Computed properties of Ti6ZnGa (Pm-3)

The starting structure is a calculated one from the Open Quantum Materials Database.

Method
Our DFT code relaxed the cell in r2SCAN, with our DFT code's soft PAW datasets, plane waves to 500 eV, Gaussian smearing of 0.1 eV. A copy was also relaxed with the hybrid HSE06 (our DFT code) and PBEsol (our DFT code).

Computing times, on virtual CPUs of a shared AMD EPYC server
Method | k-points | One run
r2SCAN (our DFT code) | 8×8×8 | 38 s on 1 CPU
PBEsol (our DFT code) | 8×8×8 | 25 s on 1 CPU
SCAN (VASP) | 8×8×8 | not given
HSEsol (our DFT code) | 7×7×7 | 34 s on 6 CPUs
HSE06 (our DFT code) | 7×7×7 | 39 s on 6 CPUs
PBEsol+DMFT (w2dynamics) | 10×10×10 | not given
One run is the wall time to compute the 8-atom cell from scratch, at fixed geometry with those k-points, plus any analysis of its bands, orbitals and charges, which differs between methods. DMFT's k-points and times are for primitive cells, which can have fewer atoms, and one run covers its bands and all the iterations of its loop.

The resistivity is only the part that phonons cause in a perfect, ordered crystal, by the Boltzmann equation with harmonic phonons and no thermal expansion. In tests, half of 74 compounds measured 1.1 to 2 times r2SCAN's value, or 1.2 to 2.1 times PBEsol's, in part from their defects. A quarter measured more, carbides often several times as much, and a few about a third less than was computed. HSE06 tends to make a metal's bands too wide and its moments too large, so a GGA is often nearer to measurement. The density of states is a broadened average over interpolated bands, and can be 20% or more from the value at the Fermi level itself.

Structure
The crystal is cubic (Pm-3). Its primitive cell in fractional coordinates:
a, b, c = 5.043, 5.043, 5.043 Å; α, β, γ = 90°, 90°, 90°
Ti 0.2488 0 0.5
Ti 0.7512 0 0.5
Ti 0.5 0.2488 0
Ti 0.5 0.7512 0
Ti 0 0.5 0.2488
Ti 0 0.5 0.7512
Zn 0 0 0
Ga 0.5 0.5 0.5

Properties
Property | r2SCAN | HSE06 | PBEsol
Formation energy (eV/atom) | −0.245 | −0.180 | −0.259
Volume per atom (Å³) | 16.03 | 16.09 | 15.57
Resistivity from phonons at 300 K (mean over directions), in μΩ cm | 44.8 | n/a | 33.4
Bulk modulus (GPa) | n/a | 121 | 125
Density of states at E_F (states/eV per atom) | 0.75 | 0.59 | 0.78
Shear modulus (GPa) | n/a | 77 | 75

It has no band gap in r2SCAN, and the states at the Fermi level are mainly Ti d. It has none in HSEsol or HSE06 either. Dynamical mean-field theory (PBEsol+DMFT in w2dynamics; U = 3.7 eV and J = 0.57 eV on Ti d) describes the paramagnet at 600 K. Such results depend on U and J. The paramagnet is a Fermi liquid. It has a mass enhancement of 1.2 and no large unscreened d moment.

Stability
At 0 K, r2SCAN finds no imaginary vibration in a supercell of 64 atoms.